Relaxed structures: ZnSnP2

In ZnSnP2, a fraction x of the P atoms was replaced by Sb. Every composition used one cell of 8 atoms with 4 of these sites, and the atoms and the lattice relaxed.

ZnSnP2 (I-42d), relaxed in N12 (VASP):
{"group": "I-42d", "cell": {"a": 5.609, "c": 11.236}, "sites": [["P", "8d", 0.2297, 0.75, 0.125], ["Sn", "4b", 0, 0, 0.5], ["Zn", "4a", 0, 0, 0]]}

ZnSnP2 (I-42d), relaxed in B3LYP (our DFT code):
{"group": "I-42d", "cell": {"a": 5.751, "c": 11.51}, "sites": [["P", "8d", 0.2328, 0.75, 0.125], ["Sn", "4b", 0, 0, 0.5], ["Zn", "4a", 0, 0, 0]]}

Zn2Sn2SbP3 (C2), relaxed in LDA (CP2K):
{"group": "C2", "cell": {"a": 12.81, "b": 5.724, "c": 5.734, "beta": 116.53}, "sites": [["P", "2a", 0, 0.3475, 0], ["P", "4c", 0.2499, 0.8717, 0.2683], ["Sb", "2b", 0, 0.909, 0.5], ["Sn", "4c", 0.1282, 0.6077, 0.8904], ["Zn", "4c", 0.1353, 0.1424, 0.3618]]}

ZnSnSbP (Cc), relaxed in N12 (VASP):
{"group": "Cc", "cell": {"a": 8.421, "b": 8.43, "c": 7.244, "beta": 125.28}, "sites": [["P", "4a", 0.4882, 0.1331, 0.7506], ["Sb", "4a", 0.0115, 0.1089, 0.7492], ["Sn", "4a", 0.1056, 0.3881, 0.9992], ["Zn", "4a", 0.1447, 0.1512, 0.5011]]}

ZnSnSbP (Cc), relaxed in B3LYP (our DFT code):
{"group": "Cc", "cell": {"a": 8.624, "b": 8.63, "c": 7.424, "beta": 125.3}, "sites": [["P", "4a", 0.2601, 0.3677, 0.7496], ["Sb", "4a", 0.2401, 0.1123, 0.2504], ["Sn", "4a", 0.1427, 0.3882, 0.0003], ["Zn", "4a", 0.1071, 0.1482, 0.4996]]}

ZnSnSbP (Cc), relaxed in LDA (CP2K):
{"group": "Cc", "cell": {"a": 8.334, "b": 8.339, "c": 7.182, "beta": 125.25}, "sites": [["P", "4a", 0.4874, 0.1348, 0.7508], ["Sb", "4a", 0.0121, 0.1092, 0.7491], ["Sn", "4a", 0.1065, 0.3879, 0.9995], ["Zn", "4a", 0.144, 0.1495, 0.5007]]}

Zn2Sn2Sb3P (C2), relaxed in LDA (CP2K):
{"group": "C2", "cell": {"a": 13.506, "b": 6.059, "c": 6.041, "beta": 116.3}, "sites": [["P", "2b", 0, 0.1078, 0.5], ["Sb", "2a", 0, 0.6473, 0], ["Sb", "4c", 0.2493, 0.6219, 0.782], ["Sn", "4c", 0.1214, 0.3561, 0.3849], ["Zn", "4c", 0.1149, 0.8944, 0.8399]]}
